Relaxed structures: Zr2CS

In Zr2CS, one C atom in 8 was replaced by N, P or Cl. All runs used one cell of 32 atoms, in which the atoms and the lattice relaxed.

N substituting for C in Zr2CS (P63/mmc), 1 in 8, relaxed in r2SCAN (VASP):
{"group": "P-3m1", "cell": {"a": 6.85, "c": 12.162}, "sites": [["C", "1a", 0, 0, 0], ["C", "3e", 0, 0.5, 0], ["C", "3f", 0, 0.5, 0.5], ["N", "1b", 0, 0, 0.5], ["S", "2d", "1/3", "2/3", 0.2523], ["S", "6i", 0.1663, 0.3326, 0.7494], ["Zr", "2d", "1/3", "2/3", 0.6008], ["Zr", "2d", "1/3", "2/3", 0.8997], ["Zr", "6i", 0.1664, 0.3329, 0.1007], ["Zr", "6i", 0.1672, 0.3344, 0.4008]]}

P substituting for C in Zr2CS (P63/mmc), 1 in 8, relaxed in r2SCAN (VASP):
{"group": "P-3m1", "cell": {"a": 6.936, "c": 12.217}, "sites": [["C", "1a", 0, 0, 0], ["C", "3e", 0, 0.5, 0], ["C", "3f", 0, 0.5, 0.5], ["P", "1b", 0, 0, 0.5], ["S", "2d", "1/3", "2/3", 0.2441], ["S", "6i", 0.1676, 0.3351, 0.7512], ["Zr", "2d", "1/3", "2/3", 0.6018], ["Zr", "2d", "1/3", "2/3", 0.9006], ["Zr", "6i", 0.1659, 0.3319, 0.0992], ["Zr", "6i", 0.178, 0.3561, 0.3951]]}

P substituting for C in Zr2CS (P63/mmc), 1 in 8, relaxed in PBEsol (VASP):
{"group": "P-3m1", "cell": {"a": 6.856, "c": 12.123}, "sites": [["C", "1a", 0, 0, 0], ["C", "3e", 0, 0.5, 0], ["C", "3f", 0, 0.5, 0.5], ["P", "1b", 0, 0, 0.5], ["S", "2d", "1/3", "2/3", 0.2438], ["S", "6i", 0.1675, 0.3349, 0.7511], ["Zr", "2d", "1/3", "2/3", 0.6024], ["Zr", "2d", "1/3", "2/3", 0.8997], ["Zr", "6i", 0.166, 0.332, 0.1], ["Zr", "6i", 0.1776, 0.3553, 0.3942]]}

Cl substituting for C in Zr2CS (P63/mmc), 1 in 8, relaxed in r2SCAN (VASP):
{"group": "P-3m1", "cell": {"a": 6.939, "c": 12.207}, "sites": [["C", "1a", 0, 0, 0], ["C", "3e", 0, 0.5, 0], ["C", "3f", 0, 0.5, 0.5], ["Cl", "1b", 0, 0, 0.5], ["S", "2d", "1/3", "2/3", 0.2439], ["S", "6i", 0.1664, 0.3329, 0.75], ["Zr", "2d", "1/3", "2/3", 0.602], ["Zr", "2d", "1/3", "2/3", 0.901], ["Zr", "6i", 0.1653, 0.3307, 0.099], ["Zr", "6i", 0.184, 0.368, 0.3932]]}
